Relaxed structures: ZnGa2SiO6

In ZnGa2SiO6, every Zn atom was replaced by Mg, Cu or Cd. Each began in the structure of ZnGa2SiO6, and the atoms and the lattice relaxed within its symmetry.

MgGa2SiO6 (P-6m2), unstable to distortion according to a learned potential, relaxed in r2SCAN+D3(BJ) (VASP):
{"group": "P-6m2", "cell": {"a": 3.15, "c": 11.502}, "sites": [["Ga", "2g", 0, 0, 0.2574], ["Mg", "1f", "2/3", "1/3", 0.5], ["O", "1a", 0, 0, 0], ["O", "1b", 0, 0, 0.5], ["O", "2h", "1/3", "2/3", 0.1449], ["O", "2i", "2/3", "1/3", 0.3099], ["Si", "1c", "1/3", "2/3", 0]]}

MgGa2SiO6 (P-6m2), unstable to distortion according to a learned potential, relaxed in rev-vdW-DF2 (VASP):
{"group": "P-6m2", "cell": {"a": 3.178, "c": 11.666}, "sites": [["Ga", "2g", 0, 0, 0.2555], ["Mg", "1f", "2/3", "1/3", 0.5], ["O", "1a", 0, 0, 0], ["O", "1b", 0, 0, 0.5], ["O", "2h", "1/3", "2/3", 0.1442], ["O", "2i", "2/3", "1/3", 0.309], ["Si", "1c", "1/3", "2/3", 0]]}

CuGa2SiO6 (P-6m2), unstable to distortion according to a learned potential, relaxed in rev-vdW-DF2 (VASP):
{"group": "P-6m2", "cell": {"a": 3.113, "c": 12.837}, "sites": [["Cu", "1f", "2/3", "1/3", 0.5], ["Ga", "2g", 0, 0, 0.2334], ["O", "1a", 0, 0, 0], ["O", "1b", 0, 0, 0.5], ["O", "2h", "1/3", "2/3", 0.1316], ["O", "2i", "2/3", "1/3", 0.2873], ["Si", "1c", "1/3", "2/3", 0]]}

CdGa2SiO6 (P-6m2), unstable to distortion according to a learned potential, relaxed in r2SCAN+D3(BJ) (VASP):
{"group": "P-6m2", "cell": {"a": 3.285, "c": 12.295}, "sites": [["Cd", "1f", "2/3", "1/3", 0.5], ["Ga", "2g", 0, 0, 0.2347], ["O", "1a", 0, 0, 0], ["O", "1b", 0, 0, 0.5], ["O", "2h", "1/3", "2/3", 0.1349], ["O", "2i", "2/3", "1/3", 0.2847], ["Si", "1c", "1/3", "2/3", 0]]}

CdGa2SiO6 (P-6m2), unstable to distortion according to a learned potential, relaxed in rev-vdW-DF2 (VASP):
{"group": "P-6m2", "cell": {"a": 3.312, "c": 12.454}, "sites": [["Cd", "1f", "2/3", "1/3", 0.5], ["Ga", "2g", 0, 0, 0.2336], ["O", "1a", 0, 0, 0], ["O", "1b", 0, 0, 0.5], ["O", "2h", "1/3", "2/3", 0.1346], ["O", "2i", "2/3", "1/3", 0.2848], ["Si", "1c", "1/3", "2/3", 0]]}

CdGa2SiO6 (P-6m2), held on the lattice of ZnGa2SiO6, relaxed in r2SCAN+D3(BJ) (VASP):
{"group": "P-6m2", "cell": {"a": 3.126, "c": 12.212}, "sites": [["Cd", "1f", "2/3", "1/3", 0.5], ["Ga", "2g", 0, 0, 0.2372], ["O", "1a", 0, 0, 0], ["O", "1b", 0, 0, 0.5], ["O", "2h", "1/3", "2/3", 0.1366], ["O", "2i", "2/3", "1/3", 0.2922], ["Si", "1c", "1/3", "2/3", 0]]}

CdGa2SiO6 (P-6m2), held on the lattice of ZnGa2SiO6, relaxed in rev-vdW-DF2 (VASP):
{"group": "P-6m2", "cell": {"a": 3.15, "c": 12.423}, "sites": [["Cd", "1f", "2/3", "1/3", 0.5], ["Ga", "2g", 0, 0, 0.2359], ["O", "1a", 0, 0, 0], ["O", "1b", 0, 0, 0.5], ["O", "2h", "1/3", "2/3", 0.1358], ["O", "2i", "2/3", "1/3", 0.2917], ["Si", "1c", "1/3", "2/3", 0]]}
